Relaxed structures: Cu

In pure Cu, one Cu atom in 27 was replaced by Zn, Ag or Pt. All runs used one cell of 27 atoms, in which the atoms and the lattice relaxed.

Zn substituting for Cu in Cu (Fm-3m), 1 in 27, relaxed in PBE (VASP):
{"group": "Fm-3m", "cell": {"a": 10.917}, "sites": [["Cu", "24e", 0, 0, 0.3336], ["Cu", "32f", 0.1667, 0.1667, 0.3333], ["Cu", "48h", 0, 0.1674, 0.1674], ["Zn", "4a", 0, 0, 0]]}

Ag substituting for Cu in Cu (Fm-3m), 1 in 27, relaxed in PBE (VASP):
{"group": "Fm-3m", "cell": {"a": 10.965}, "sites": [["Ag", "4a", 0, 0, 0], ["Cu", "24e", 0, 0, 0.3333], ["Cu", "32f", 0.1666, 0.1666, 0.3334], ["Cu", "48h", 0, 0.1694, 0.1694]]}

Pt substituting for Cu in Cu (Fm-3m), 1 in 27, relaxed in PBE (VASP):
{"group": "Fm-3m", "cell": {"a": 10.948}, "sites": [["Cu", "24e", 0, 0, 0.3337], ["Cu", "32f", 0.1665, 0.1665, 0.3335], ["Cu", "48h", 0, 0.1686, 0.1686], ["Pt", "4a", 0, 0, 0]]}
